Relaxed structures: Pb2O3

Films of Pb2O3 with (001) faces were cut to different thicknesses. Each has the bulk's composition, and bare surfaces. The in-plane lattice was held at the bulk's, and all atoms relaxed.

Pb2O3 (P21/c), relaxed in r2SCAN:
{"group": "P2_1/c", "cell": {"a": 7.601, "b": 5.673, "c": 7.877, "beta": 113.02}, "sites": [["O", "4e", 0.0631, 0.5696, 0.8585], ["O", "4e", 0.1906, 0.0899, 0.051], ["O", "4e", 0.3677, 0.6272, 0.2621], ["Pb", "4e", 0.0871, 0.7457, 0.6165], ["Pb", "4e", 0.3876, 0.2422, 0.3499]]}

Pb2O3 (P21/c), relaxed in r2SCAN+rVV10:
{"group": "P2_1/c", "cell": {"a": 7.554, "b": 5.646, "c": 7.817, "beta": 113.08}, "sites": [["O", "4e", 0.0664, 0.5678, 0.8598], ["O", "4e", 0.1914, 0.0908, 0.05], ["O", "4e", 0.3698, 0.6265, 0.2666], ["Pb", "4e", 0.0888, 0.7457, 0.6173], ["Pb", "4e", 0.389, 0.2402, 0.3556]]}

The (001) surface of Pb2O3 (P21/c), 3.6 Å film, relaxed in r2SCAN:
10
Lattice="7.601 0 0 0 5.6728 0 0 0 15.8787" pbc="T T F"
O 0.252 2.794 6.846
Pb 2.145 4.434 6.948
O 4.844 5.297 6.996
Pb 6.367 4.018 7.462
O 2.776 2.455 7.71
O 0.249 5.291 8.169
Pb 4.259 1.182 8.417
Pb 0.88 1.597 8.931
O 5.782 2.46 8.882
O 2.774 5.63 9.032

The (001) surface of Pb2O3 (P21/c), 3.6 Å film, relaxed in PBEsol:
10
Lattice="7.5672 0 0 0 5.6675 0 0 0 15.8787" pbc="T T F"
O 0.264 2.804 6.827
Pb 2.132 4.451 6.965
O 4.793 5.27 6.981
Pb 6.336 4.009 7.484
O 2.769 2.445 7.668
O 0.243 5.279 8.21
Pb 4.244 1.176 8.394
Pb 0.88 1.617 8.913
O 5.786 2.436 8.898
O 2.748 5.638 9.052

The (001) surface of Pb2O3 (P21/c), 3.6 Å film, relaxed in r2SCAN+rVV10:
10
Lattice="7.5546 0 0 0 5.6466 0 0 0 15.8787" pbc="T T F"
O 0.252 2.769 6.85
Pb 2.133 4.424 6.946
O 4.804 5.275 6.981
Pb 6.32 3.994 7.458
O 2.774 2.448 7.701
O 0.233 5.271 8.177
Pb 4.242 1.171 8.421
Pb 0.874 1.601 8.933
O 5.757 2.451 8.898
O 2.755 5.592 9.029

The (001) surface of Pb2O3 (P21/c), 7.2 Å film, relaxed in r2SCAN:
20
Lattice="7.601 0 0 0 5.6728 0 0 0 19.4769" pbc="T T F"
O 7.531 2.685 6.59
O 5.147 0.129 7.088
Pb 2.789 4.406 7.125
Pb 6.533 4.313 7.217
O 2.839 2.165 7.705
O 0.739 5.242 7.769
Pb 0.722 1.653 8.498
Pb 4.431 1.372 8.834
O 5.56 3.246 8.84
O 3.243 5.219 9.294
O 5.858 0.454 10.183
O 3.542 2.427 10.636
Pb 4.67 4.301 10.643
Pb 0.779 4.02 10.979
O 0.762 0.431 11.708
O 6.262 3.508 11.772
Pb 2.569 1.36 12.26
Pb 6.312 1.267 12.352
O 3.955 5.544 12.389
O 1.57 2.988 12.887

The (001) surface of Pb2O3 (P21/c), 7.2 Å film, relaxed in PBEsol:
20
Lattice="7.5672 0 0 0 5.6675 0 0 0 19.4769" pbc="T T F"
O 7.485 2.68 6.595
O 5.044 0.087 7.063
Pb 2.771 4.411 7.142
Pb 6.492 4.315 7.238
O 2.826 2.161 7.673
O 0.718 5.258 7.785
Pb 0.708 1.678 8.51
Pb 4.4 1.366 8.826
O 5.561 3.231 8.868
O 3.201 5.216 9.328
O 5.86 0.451 10.149
O 3.5 2.437 10.608
Pb 4.661 4.302 10.65
Pb 0.785 3.989 10.967
O 0.776 0.409 11.692
O 6.235 3.506 11.804
Pb 2.569 1.352 12.239
Pb 6.289 1.257 12.335
O 4.017 5.58 12.414
O 1.576 2.988 12.882

The (001) surface of Pb2O3 (P21/c), 7.2 Å film, relaxed in r2SCAN+rVV10:
20
Lattice="7.5546 0 0 0 5.6466 0 0 0 19.4769" pbc="T T F"
O 7.485 2.659 6.599
O 5.105 0.135 7.086
Pb 2.754 4.381 7.134
Pb 6.482 4.286 7.214
O 2.804 2.148 7.714
O 0.721 5.196 7.824
Pb 0.695 1.64 8.534
Pb 4.398 1.364 8.833
O 5.529 3.23 8.845
O 3.212 5.19 9.304
O 5.834 0.456 10.173
O 3.517 2.416 10.632
Pb 4.647 4.283 10.644
Pb 0.796 4.007 10.943
O 0.77 0.451 11.653
O 6.242 3.499 11.763
Pb 6.292 1.266 12.343
Pb 2.564 1.36 12.263
O 3.941 5.512 12.391
O 1.561 2.988 12.878

The (001) surface of Pb2O3 (P21/c), 7.2 Å film, relaxed in HSE06:
20
Lattice="7.6096 0 0 0 5.6539 0 0 0 19.4769" pbc="T T F"
O 7.512 2.697 6.574
O 5.176 0.133 7.114
Pb 2.797 4.397 7.135
Pb 6.537 4.305 7.227
O 2.853 2.161 7.723
O 0.735 5.226 7.752
Pb 0.724 1.653 8.456
Pb 4.433 1.371 8.843
O 5.547 3.233 8.829
O 3.276 5.201 9.288
O 5.835 0.453 10.189
O 3.564 2.421 10.647
Pb 4.678 4.283 10.633
Pb 0.778 4.001 11.021
O 0.767 0.428 11.725
O 6.258 3.493 11.754
Pb 2.575 1.349 12.25
Pb 6.315 1.256 12.342
O 3.936 5.521 12.362
O 1.599 2.957 12.902

The (001) surface of Pb2O3 (P21/c), 10.8 Å film, relaxed in r2SCAN:
30
Lattice="7.601 0 0 0 5.6728 0 0 0 23.075" pbc="T T F"
O 0.167 3.156 6.693
O 5.048 0.204 6.942
Pb 2.284 4.113 7.009
Pb 6.457 4.505 7.506
O 2.56 2.1 8.036
O 0.724 5.21 8.364
Pb 4.278 1.178 8.756
O 5.502 3.029 8.756
Pb 0.459 1.682 8.942
O 3.236 4.953 9.343
O 5.932 0.101 9.658
Pb 4.817 4.131 10.57
Pb 1.359 4.4 10.692
O 4.038 2.064 10.869
O 1.14 0.86 11.226
O 6.436 3.696 11.849
O 3.539 4.9 12.206
Pb 6.217 1.563 12.383
Pb 2.76 1.295 12.505
O 1.644 2.938 13.417
O 4.34 2.117 13.732
Pb 7.117 4.519 14.133
O 2.074 0.193 14.319
Pb 3.298 4.015 14.319
O 6.853 2.374 14.711
O 5.016 4.937 15.039
Pb 1.119 1.669 15.569
Pb 5.293 1.277 16.066
O 2.528 3.041 16.133
O 7.409 0.32 16.382

The (001) surface of Pb2O3 (P21/c), 10.8 Å film, relaxed in PBEsol:
30
Lattice="7.5672 0 0 0 5.6675 0 0 0 23.075" pbc="T T F"
O 0.18 3.142 6.752
O 4.973 0.155 6.918
Pb 2.307 4.143 7.022
Pb 6.434 4.521 7.548
O 2.558 2.107 8.007
O 0.744 5.257 8.348
Pb 4.258 1.161 8.741
O 5.502 2.993 8.769
Pb 0.465 1.739 8.919
O 3.207 4.932 9.34
O 5.929 0.066 9.618
Pb 4.788 4.106 10.569
Pb 1.308 4.419 10.694
O 4.058 2.017 10.875
O 1.103 0.892 11.245
O 6.44 3.726 11.83
O 3.485 4.85 12.2
Pb 6.235 1.586 12.381
Pb 2.754 1.272 12.506
O 1.614 2.899 13.457
O 4.335 2.099 13.735
Pb 7.078 4.573 14.156
O 2.04 0.159 14.306
Pb 3.285 3.995 14.334
O 6.798 2.423 14.727
O 4.985 4.94 15.068
Pb 1.108 1.687 15.527
Pb 5.236 1.309 16.053
O 2.569 2.989 16.157
O 7.362 0.308 16.323

The (001) surface of Pb2O3 (P21/c), 10.8 Å film, relaxed in r2SCAN+rVV10:
30
Lattice="7.5546 0 0 0 5.6466 0 0 0 23.075" pbc="T T F"
O 0.236 3.068 6.611
O 5.125 0.235 7.014
Pb 2.354 4.118 7.093
Pb 6.467 4.398 7.357
O 2.577 2.061 8.018
O 0.669 5.119 8.368
Pb 4.283 1.203 8.813
O 5.509 3.067 8.751
Pb 0.462 1.613 8.946
O 3.238 4.952 9.331
O 5.889 0.273 9.891
Pb 4.824 4.151 10.574
Pb 1.336 4.284 10.774
O 3.927 2.157 10.861
O 1.064 0.795 11.28
O 6.466 3.619 11.795
O 3.603 4.98 12.214
Pb 6.194 1.461 12.301
Pb 2.706 1.328 12.501
O 1.64 3.097 13.184
O 4.292 2.129 13.744
Pb 7.068 4.436 14.129
O 2.021 0.243 14.324
Pb 3.247 4.026 14.262
O 6.861 2.296 14.707
O 4.953 4.885 15.057
Pb 1.063 1.575 15.718
Pb 5.176 1.295 15.982
O 2.405 3.059 16.061
O 7.294 0.245 16.464

The (001) surface of Pb2O3 (P21/c), 10.8 Å film, relaxed in HSE06:
30
Lattice="7.6096 0 0 0 5.6539 0 0 0 23.075" pbc="T T F"
O 0.145 3.212 6.463
O 5.127 0.236 7.027
Pb 2.228 4.033 6.97
Pb 6.469 4.432 7.41
O 2.576 2.059 8.044
O 0.671 5.077 8.376
Pb 4.299 1.208 8.803
O 5.541 3.071 8.767
Pb 0.471 1.556 9
O 3.284 4.974 9.383
O 5.909 0.237 9.825
Pb 4.862 4.164 10.579
Pb 1.458 4.323 10.707
O 3.98 2.16 10.857
O 1.156 0.809 11.201
O 6.429 3.635 11.874
O 3.605 4.987 12.218
Pb 6.127 1.497 12.368
Pb 2.723 1.337 12.496
O 1.675 3.064 13.25
O 4.301 2.148 13.692
Pb 7.114 4.383 14.075
O 2.044 0.244 14.308
Pb 3.286 4.035 14.272
O 6.914 2.25 14.699
O 5.009 4.886 15.031
Pb 1.116 1.605 15.665
O 2.458 3.063 16.048
Pb 5.357 1.206 16.105
O 7.44 0.385 16.612

The (001) surface of Pb2O3 (P21/c), 14.4 Å film, relaxed in r2SCAN:
40
Lattice="7.601 0 0 0 5.6728 0 0 0 26.6732" pbc="T T F"
O 0.111 2.825 6.597
O 5.126 0.108 7.016
Pb 2.692 4.342 7.111
Pb 6.554 4.35 7.216
O 2.804 2.136 7.793
O 0.721 5.266 7.944
Pb 0.666 1.704 8.601
Pb 4.411 1.284 8.817
O 5.618 3.141 8.769
O 3.305 5.085 9.272
O 5.942 0.359 10.009
Pb 4.847 4.209 10.576
O 3.769 2.314 10.75
Pb 1.114 4.282 10.838
O 1.017 0.754 11.504
O 6.55 3.584 11.7
Pb 6.414 1.372 12.231
O 3.89 5.244 12.28
Pb 2.738 1.448 12.495
O 1.743 3.356 12.939
O 4.308 2.317 13.734
Pb 3.313 4.225 14.178
O 2.161 0.429 14.393
Pb 7.238 4.301 14.442
O 7.102 2.089 14.973
O 5.034 4.919 15.169
Pb 4.937 1.391 15.835
O 2.282 3.359 15.923
Pb 1.204 1.464 16.097
O 0.109 5.314 16.664
O 2.747 0.588 17.401
O 0.433 2.532 17.904
Pb 1.64 4.389 17.856
Pb 5.385 3.968 18.072
O 5.33 0.407 18.729
O 3.247 3.537 18.88
Pb 7.098 1.323 19.457
Pb 3.359 1.331 19.562
O 0.925 5.565 19.657
O 5.94 2.848 20.076

The (001) surface of Pb2O3 (P21/c), 14.4 Å film, relaxed in PBEsol:
40
Lattice="7.5672 0 0 0 5.6675 0 0 0 26.6732" pbc="T T F"
O 0.266 2.985 6.685
O 5.061 0.119 7.003
Pb 2.53 4.271 7.12
Pb 6.518 4.401 7.324
O 2.73 2.105 7.848
O 0.695 5.297 8.129
Pb 4.355 1.239 8.824
Pb 0.615 1.743 8.755
O 5.617 3.088 8.793
O 3.257 5.032 9.332
O 5.936 0.322 9.974
Pb 4.83 4.186 10.596
O 3.799 2.266 10.781
Pb 1.113 4.31 10.809
O 0.991 0.794 11.448
O 6.523 3.598 11.759
Pb 6.327 1.374 12.267
O 3.922 5.265 12.311
Pb 2.697 1.447 12.501
O 1.735 3.378 12.936
O 4.289 2.29 13.737
Pb 3.327 4.221 14.172
O 2.102 0.402 14.362
Pb 7.264 4.294 14.406
O 7.069 2.07 14.914
O 5.033 4.874 15.225
Pb 4.911 1.358 15.864
O 2.225 3.401 15.893
Pb 1.194 1.482 16.077
O 0.089 5.345 16.699
O 2.767 0.635 17.341
Pb 1.669 4.429 17.849
O 0.407 2.579 17.88
Pb 5.409 3.924 17.918
O 5.329 0.37 18.544
O 3.294 3.562 18.825
Pb 7.074 1.267 19.349
Pb 3.494 1.397 19.553
O 0.963 5.549 19.67
O 5.758 2.682 19.988

The (001) surface of Pb2O3 (P21/c), 14.4 Å film, relaxed in r2SCAN+rVV10:
40
Lattice="7.5546 0 0 0 5.6466 0 0 0 26.6732" pbc="T T F"
O 0.221 2.912 6.655
O 5.12 0.168 7.031
Pb 2.563 4.27 7.129
Pb 6.508 4.357 7.266
O 2.729 2.104 7.854
O 0.694 5.233 8.108
Pb 0.612 1.702 8.726
Pb 4.357 1.26 8.834
O 5.578 3.111 8.773
O 3.276 5.034 9.305
O 5.908 0.357 10.024
Pb 4.824 4.179 10.591
O 3.737 2.296 10.759
Pb 1.133 4.264 10.823
O 1.014 0.768 11.464
O 6.513 3.553 11.716
Pb 6.362 1.354 12.267
O 3.878 5.221 12.292
Pb 2.713 1.443 12.497
O 1.718 3.342 12.962
O 4.296 2.305 13.711
Pb 3.302 4.204 14.176
O 2.136 0.425 14.381
Pb 7.207 4.293 14.406
O 7.055 2.093 14.958
O 5.001 4.879 15.209
Pb 4.881 1.383 15.85
O 2.277 3.351 15.915
Pb 1.19 1.468 16.082
O 0.106 5.289 16.649
O 2.738 0.612 17.368
Pb 1.657 4.387 17.839
O 0.436 2.535 17.9
Pb 5.403 3.945 17.947
O 5.32 0.413 18.565
O 3.285 3.543 18.819
Pb 7.06 1.289 19.408
Pb 3.452 1.377 19.544
O 0.894 5.479 19.642
O 5.793 2.734 20.018

The (001) surface of Pb2O3 (P21/c), 14.4 Å film, relaxed in HSE06:
40
Lattice="7.6096 0 0 0 5.6539 0 0 0 26.6732" pbc="T T F"
O 0.013 2.774 6.564
O 5.143 0.097 7.047
Pb 2.745 4.355 7.124
Pb 6.55 4.323 7.208
O 2.832 2.139 7.791
O 0.719 5.244 7.866
Pb 0.679 1.692 8.52
Pb 4.418 1.3 8.829
O 5.59 3.151 8.768
O 3.328 5.09 9.265
O 5.914 0.377 10.028
Pb 4.839 4.207 10.574
O 3.772 2.322 10.755
Pb 1.113 4.262 10.869
O 1.037 0.744 11.536
O 6.547 3.571 11.653
Pb 6.443 1.375 12.192
O 3.871 5.219 12.272
Pb 2.756 1.442 12.496
O 1.763 3.337 12.937
O 4.295 2.317 13.736
Pb 3.302 4.212 14.177
O 2.187 0.435 14.401
Pb 7.225 4.279 14.482
O 7.121 2.083 15.02
O 5.021 4.91 15.137
Pb 4.945 1.392 15.805
O 2.285 3.332 15.918
Pb 1.219 1.447 16.099
O 0.144 5.277 16.645
O 2.73 0.564 17.408
Pb 1.639 4.354 17.844
O 0.468 2.502 17.905
Pb 5.378 3.962 18.153
O 5.339 0.41 18.807
O 3.226 3.515 18.882
Pb 3.313 1.299 19.55
Pb 7.117 1.33 19.465
O 0.914 5.557 19.627
O 6.045 2.88 20.11
